Relaxed structures: Ge8S3Se4Te

In Ge8S3Se4Te, every Ge atom was replaced by Zn or Hg. Each began in the structure of Ge8S3Se4Te, and the atoms and the lattice relaxed within its symmetry.

Zn8S3Se4Te (P4/mmm), unstable to distortion according to a learned potential, relaxed in PBEsol (VASP):
{"group": "P4/mmm", "cell": {"a": 3.712, "c": 21.031}, "sites": [["S", "1a", 0, 0, 0], ["S", "2g", 0, 0, 0.2414], ["Se", "2h", 0.5, 0.5, 0.1214], ["Se", "2h", 0.5, 0.5, 0.3649], ["Te", "1b", 0, 0, 0.5], ["Zn", "1c", 0.5, 0.5, 0], ["Zn", "1d", 0.5, 0.5, 0.5], ["Zn", "2g", 0, 0, 0.1196], ["Zn", "2g", 0, 0, 0.357], ["Zn", "2h", 0.5, 0.5, 0.2438]]}

Hg8S3Se4Te (P4/mmm), unstable to distortion according to a learned potential, relaxed in PBEsol (VASP):
{"group": "P4/mmm", "cell": {"a": 4.031, "c": 22.285}, "sites": [["Hg", "1c", 0.5, 0.5, 0], ["Hg", "1d", 0.5, 0.5, 0.5], ["Hg", "2g", 0, 0, 0.1219], ["Hg", "2g", 0, 0, 0.364], ["Hg", "2h", 0.5, 0.5, 0.245], ["S", "1a", 0, 0, 0], ["S", "2g", 0, 0, 0.2426], ["Se", "2h", 0.5, 0.5, 0.1225], ["Se", "2h", 0.5, 0.5, 0.3659], ["Te", "1b", 0, 0, 0.5]]}
